Crystal record: CrHf2CN2 (P3m1)

The starting structure is that of HfN (Fm-3m), with 1/3 of the Hf replaced by Cr and 1/3 of the N replaced by C in one ordered arrangement.

Method
We optimised the atoms and lattice with plane-wave PBEsol, keeping the symmetry. For comparison we relaxed it with the machine-learned potential PET-OMat-S.

Computing times, on virtual CPUs of a shared Intel Xeon (Granite Rapids) server
Method | k-points | One run
PBEsol | 14×14×5 | 55 s on 6 CPUs
PET-OMat-S | n/a | under 1 s on 1 CPU
One run is the wall time to compute the 6-atom cell from scratch, at fixed geometry with those k-points, plus any analysis of its bands, orbitals and charges, which differs between methods.

The density of states is a broadened average over interpolated bands, and can be 20% or more from the value at the Fermi level itself. The orbitals' densities at the program's own Fermi level add up to more than the PBEsol density of states. Two such values in three are over 10% too low, and some by half. The formation energy's elemental references include diamond-cubic C. Bulk CrHf2CN2 was computed with parallel spins. At its relaxed geometry under PBEsol, the lower of two antiparallel starts ends within 15 meV per magnetic atom, so the true order is left open.

Structure
{"space_group": "P3m1 (No. 156)", "abc_angstrom": [3.173, 3.173, 7.349], "angles": [90, 90, 120], "sites": [["C", "1c", 0.6667, 0.3333, 0.1405], ["N", "1b", 0.3333, 0.6667, 0.8385], ["N", "1a", 0, 0, 0.5073], ["Cr", "1a", 0, 0, 0.0115], ["Hf", "1c", 0.6667, 0.3333, 0.6877], ["Hf", "1b", 0.3333, 0.6667, 0.3146]]}

Properties
Property | PBEsol | PET-OMat-S
Formation energy (eV/atom) | −1.195 | −1.145
Spin moment per atom (μB) | 0.33 | n/a
Volume per atom (Å³) | 10.68 | 10.97
Bulk modulus (GPa) | 252 | 225
Density of states at E_F (states/eV per atom) | 0.15 | n/a
Shear modulus (GPa) | 171 | 139
Debye temperature from elasticity (K) | 574 | 521

It has no band gap in PBEsol, and the states at the Fermi level are mainly Cr d and Hf d.

Stability
At 0 K, PET-OMat-S finds no imaginary vibration in a supercell of 24 atoms.